Orthorhombic YFe10Si2 from first principles

The starting structure is Materials Project mp-1216179.

VASP relaxed the atoms and the lattice in PBE, with PBE PAW potentials (Si, Fe_pv, Y_sv), a 520 eV cutoff, Gaussian smearing of 0.1 eV and 6×6×6 k-points along the computed cell's own vectors. The spins are collinear and spin–orbit coupling is left out, so no moment has an orbital part. An atom's moment is the part within a sphere round it, so the atoms' moments needn't add up to the cell's. In a test, such moments on V to Ni lay typically 0.2 to 0.4 μB from measured ordered moments. In a test, a search of spin orders like the one below ended with antiparallel spins for three in four known antiferromagnets, and with parallel ones for seven in eight ferromagnets.

Computing times, on virtual CPUs of a shared Intel Xeon server
Method | k-points | Work | Runs | Total CPU time
PBE (VASP) | 6×6×6 | 1 cell of 13 atoms, relaxed | 7 | 25 h
A total includes any relaxation, mostly from another method's geometry, and further runs for band edges, spin states, other properties or references, whose cells and meshes can differ.

The PBE formation energy is against the pure elements, each relaxed by the same method, and has no fitted corrections. In a test on known compounds, such values lay typically 0.05 eV per atom from measured enthalpies, and over 0.18 in one case of ten. It doesn't show whether the crystal is stable against other compounds.

Property | Method and value
Net spin moment of the 13-atom cell | PBE gives 20.13 μB
Formation energy | PBE gives −0.247 eV/atom
Volume | PBE gives 12.61 Å³ per atom

In PBE the state given has parallel spins, and no gap or one of under 0.1 eV. Its spins started with sizes of 3 μB on Fe. The crystal was first relaxed from a start with parallel spins, and two other patterns of signs were then tried at that geometry. The first state is the one given. The nearest other had antiparallel spins that cancel, and lay 37 meV per atom of Fe above it. An order that wasn't tried may lie lower. The relaxation kept the symmetry of the atoms and their starting spins. Any distortions of under 0.02 Å were then averaged out.

The crystal is orthorhombic, Immm (No. 71), with a = 4.732 Å, b = 8.300 Å, c = 8.346 Å. These and the sites are of the conventional cell, and the computed one has 13 atoms.

Element | Site | Position | Spin moment in PBE (μB)
Si | 4j | 1/2, 0, 0.2351 | −0.09
Fe | 4i | 0, 0, 0.3614 | 2.33
Fe | 4g | 0, 0.3552, 0 | 2.36
Fe | 4h | 1/2, 0.2112, 0 | 2.16
Fe | 8k | 1/4, 1/4, 1/4 | 1.84
Y | 2a | 0, 0, 0 | −0.30